Relaxed structures: Y3Ag2In

In Y3Ag2In, a fraction x of the Ag atoms was replaced by Au. Every composition used one cell of 12 atoms with 4 of these sites, and the atoms and the lattice relaxed.

Y3Ag2In (P4/mmm), relaxed in SOGGA (VASP):
{"group": "P4/mmm", "cell": {"a": 3.582, "c": 11.061}, "sites": [["Ag", "2h", 0.5, 0.5, 0.1631], ["In", "1d", 0.5, 0.5, 0.5], ["Y", "1a", 0, 0, 0], ["Y", "2g", 0, 0, 0.3226]]}

Y3Ag2In (P4/mmm), relaxed in HSE06 (our DFT code):
{"group": "P4/mmm", "cell": {"a": 3.667, "c": 11.173}, "sites": [["Ag", "2h", 0.5, 0.5, 0.165], ["In", "1d", 0.5, 0.5, 0.5], ["Y", "1a", 0, 0, 0], ["Y", "2g", 0, 0, 0.3236]]}

Y3Ag2In (P4/mmm), relaxed in HSEsol (our DFT code):
{"group": "P4/mmm", "cell": {"a": 3.623, "c": 11.054}, "sites": [["Ag", "2h", 0.5, 0.5, 0.1651], ["In", "1d", 0.5, 0.5, 0.5], ["Y", "1a", 0, 0, 0], ["Y", "2g", 0, 0, 0.3232]]}

Y6Ag3AuIn2 (I4mm), relaxed in PBEsol (our DFT code):
{"group": "I4mm", "cell": {"a": 5.069, "c": 22.164}, "sites": [["Ag", "2a", 0, 0, 0.4195], ["Ag", "2a", 0, 0, 0.5812], ["Ag", "2a", 0, 0, 0.9177], ["Au", "2a", 0, 0, 0.0816], ["In", "2a", 0, 0, 0.2503], ["In", "2a", 0, 0, 0.7498], ["Y", "4b", 0, 0.5, 0.0011], ["Y", "4b", 0, 0.5, 0.1602], ["Y", "4b", 0, 0.5, 0.3387]]}

Y6Ag3AuIn2 (I4mm), relaxed in HSEsol (our DFT code):
{"group": "I4mm", "cell": {"a": 5.107, "c": 22.087}, "sites": [["Ag", "2a", 0, 0, 0.419], ["Ag", "2a", 0, 0, 0.5815], ["Ag", "2a", 0, 0, 0.9165], ["Au", "2a", 0, 0, 0.0833], ["In", "2a", 0, 0, 0.2502], ["In", "2a", 0, 0, 0.7498], ["Y", "4b", 0, 0.5, 0.0012], ["Y", "4b", 0, 0.5, 0.1604], ["Y", "4b", 0, 0.5, 0.3383]]}

Y3AgAuIn (I4/mmm), relaxed in PBEsol (our DFT code):
{"group": "I4/mmm", "cell": {"a": 5.061, "c": 22.117}, "sites": [["Ag", "4e", 0, 0, 0.3321], ["Au", "4e", 0, 0, 0.1696], ["In", "2a", 0, 0, 0], ["In", "2b", 0, 0, 0.5], ["Y", "4d", 0, 0.5, 0.25], ["Y", "8g", 0, 0.5, 0.0899]]}

Y3AgAuIn (I4/mmm), relaxed in SOGGA (VASP):
{"group": "I4/mmm", "cell": {"a": 5.045, "c": 22.046}, "sites": [["Ag", "4e", 0, 0, 0.332], ["Au", "4e", 0, 0, 0.1695], ["In", "2a", 0, 0, 0], ["In", "2b", 0, 0, 0.5], ["Y", "4d", 0, 0.5, 0.25], ["Y", "8g", 0, 0.5, 0.0899]]}

Y3AgAuIn (I4/mmm), relaxed in HSE06 (our DFT code):
{"group": "I4/mmm", "cell": {"a": 5.152, "c": 22.279}, "sites": [["Ag", "4e", 0, 0, 0.3327], ["Au", "4e", 0, 0, 0.1686], ["In", "2a", 0, 0, 0], ["In", "2b", 0, 0, 0.5], ["Y", "4d", 0, 0.5, 0.25], ["Y", "8g", 0, 0.5, 0.0896]]}

Y3AgAuIn (I4/mmm), relaxed in HSEsol (our DFT code):
{"group": "I4/mmm", "cell": {"a": 5.094, "c": 22.051}, "sites": [["Ag", "4e", 0, 0, 0.3328], ["Au", "4e", 0, 0, 0.1684], ["In", "2a", 0, 0, 0], ["In", "2b", 0, 0, 0.5], ["Y", "4d", 0, 0.5, 0.25], ["Y", "8g", 0, 0.5, 0.0896]]}

Y6AgAu3In2 (I4mm), relaxed in PBEsol (our DFT code):
{"group": "I4mm", "cell": {"a": 5.055, "c": 22.101}, "sites": [["Ag", "2a", 0, 0, 0.5811], ["Au", "2a", 0, 0, 0.0823], ["Au", "2a", 0, 0, 0.4207], ["Au", "2a", 0, 0, 0.9166], ["In", "2a", 0, 0, 0.2501], ["In", "2a", 0, 0, 0.7498], ["Y", "4b", 0, 0.5, 0.16], ["Y", "4b", 0, 0.5, 0.3407], ["Y", "4b", 0, 0.5, 0.499]]}

Y6AgAu3In2 (I4mm), relaxed in HSEsol (our DFT code):
{"group": "I4mm", "cell": {"a": 5.083, "c": 22.053}, "sites": [["Ag", "2a", 0, 0, 0.5812], ["Au", "2a", 0, 0, 0.0839], ["Au", "2a", 0, 0, 0.4209], ["Au", "2a", 0, 0, 0.9148], ["In", "2a", 0, 0, 0.2499], ["In", "2a", 0, 0, 0.7499], ["Y", "4b", 0, 0.5, 0.1603], ["Y", "4b", 0, 0.5, 0.3405], ["Y", "4b", 0, 0.5, 0.4989]]}

Y3Au2In (P4/mmm), relaxed in PBEsol (our DFT code):
{"group": "P4/mmm", "cell": {"a": 3.571, "c": 11.03}, "sites": [["Au", "2h", 0.5, 0.5, 0.1638], ["In", "1d", 0.5, 0.5, 0.5], ["Y", "1a", 0, 0, 0], ["Y", "2g", 0, 0, 0.3182]]}

Y3Au2In (P4/mmm), relaxed in SOGGA (VASP):
{"group": "P4/mmm", "cell": {"a": 3.559, "c": 10.995}, "sites": [["Au", "2h", 0.5, 0.5, 0.1635], ["In", "1d", 0.5, 0.5, 0.5], ["Y", "1a", 0, 0, 0], ["Y", "2g", 0, 0, 0.3181]]}

Y3Au2In (P4/mmm), relaxed in HSE06 (our DFT code):
{"group": "P4/mmm", "cell": {"a": 3.627, "c": 11.118}, "sites": [["Au", "2h", 0.5, 0.5, 0.1654], ["In", "1d", 0.5, 0.5, 0.5], ["Y", "1a", 0, 0, 0], ["Y", "2g", 0, 0, 0.3187]]}

Y3Au2In (P4/mmm), relaxed in HSEsol (our DFT code):
{"group": "P4/mmm", "cell": {"a": 3.588, "c": 11.009}, "sites": [["Au", "2h", 0.5, 0.5, 0.1656], ["In", "1d", 0.5, 0.5, 0.5], ["Y", "1a", 0, 0, 0], ["Y", "2g", 0, 0, 0.3187]]}
